Crystal record: Co2Pt5IrSi8 (Cm)

Co2Pt5IrSi8 was modelled from Co2Pt5NiSi8 (Cm; itself made from PtSi by substitution) by replacing Ni by Ir.

Method
We optimised the atoms and lattice with plane-wave PBEsol in VASP, keeping the symmetry. For comparison we relaxed it with the machine-learned potential MACE-MPA-0.

Computing times, on virtual CPUs of a shared Intel Xeon server
Method | k-points | One run
PBEsol (VASP) | 6×6×6 | 2.3 min on 6 CPUs
r2SCAN (VASP) | 6×6×6 | 6.1 min on 12 CPUs
MACE-MPA-0 | n/a | under 1 s on 1 CPU
One run is the wall time to compute the 16-atom cell from scratch, at fixed geometry with those k-points, plus any analysis of its bands, orbitals and charges, which differs between methods.

The properties listed below are for a state with no moment on Co. The density of states is a broadened average over interpolated bands, and can be 20% or more from the value at the Fermi level itself.

Properties
Property | PBEsol | MACE-MPA-0
Formation energy (eV/atom) | −0.747 | −0.662
Volume per atom (Å³) | 13.87 | 14.31
Bulk modulus (GPa) | n/a | 198
Density of states within 0.4 eV of E_F (states/eV per atom) | 0.22 | n/a

It has no band gap in PBEsol, and the states at the Fermi level are mainly Co d and Pt d.

Stability
At 0 K, MACE-MPA-0 finds no imaginary vibration in a supercell of 32 atoms.

Structure
The crystal is monoclinic (Cm). Its primitive cell in extended XYZ format, in Å:
16
Lattice="5.9233 -0.0032 3.4846 5.9233 -0.0032 -3.4846 -0.0032 5.3762 0" pbc="T T T"
Si 6.824 1.682 -1.619
Si 1.956 3.64 0
Si 5.009 4.417 -1.629
Si 4.114 0.993 0
Si 6.824 1.682 1.619
Si 7.725 3.663 0
Si 5.009 4.417 1.629
Si 9.911 0.89 0
Co 5.619 2.724 0
Co 6.228 0.031 0
Ir 0.283 5.373 0
Pt 3.322 2.694 -1.75
Pt 8.522 0 1.745
Pt 3.322 2.694 1.75
Pt 11.559 2.68 0
Pt 8.522 0 -1.745